Relaxed structures: HgSnS2

In HgSnS2, every Sn atom was replaced by Ge or Pb. Each began in the structure of HgSnS2, and the atoms and the lattice relaxed within its symmetry.

HgPbS2 (P-6m2), unstable to distortion according to a learned potential, relaxed in rev-vdW-DF2 (VASP):
{"group": "P-6m2", "cell": {"a": 4.18, "c": 17.197}, "sites": [["Hg", "2g", 0, 0, 0.1377], ["Pb", "2h", "1/3", "2/3", 0.3883], ["S", "2g", 0, 0, 0.3129], ["S", "2h", "1/3", "2/3", 0.1088]]}

HgGeS2 (P-6m2), held on the lattice of HgSnS2, relaxed in rev-vdW-DF2 (VASP):
{"group": "P-6m2", "cell": {"a": 4.127, "c": 17.292}, "sites": [["Ge", "2h", "1/3", "2/3", 0.4091], ["Hg", "2g", 0, 0, 0.1743], ["S", "2g", 0, 0, 0.3503], ["S", "2h", "1/3", "2/3", 0.1389]]}
